Relaxed structures: ZrNi2

The amount of Fe in ZrNi2 was varied, by putting it in place of one Ni atom in cells of 24 and 6 atoms. In each cell the atoms and the lattice relaxed.

Fe substituting for Ni in ZrNi2 (Fd-3m), 6.25% Fe, relaxed in PBEsol (VASP):
{"group": "R-3m", "cell": {"a": 9.697, "c": 11.93}, "sites": [["Fe", "3b", 0, 0, 0.5], ["Ni", "9d", 0, 0.5, 0.5], ["Ni", "18f", 0, 0.2497, 0], ["Ni", "18h", 0.0831, 0.1662, 0.6665], ["Zr", "6c", 0, 0, 0.1262], ["Zr", "18h", 0.0014, 0.5007, 0.1253]]}

Fe substituting for Ni in ZrNi2 (Fd-3m), 25% Fe, spin-polarized, relaxed in PBEsol (VASP):
{"group": "R-3m", "cell": {"a": 4.833, "c": 11.977}, "sites": [["Fe", "3a", 0, 0, 0], ["Ni", "9d", 0, 0.5, 0.5], ["Zr", "6c", 0, 0, 0.3732]]}
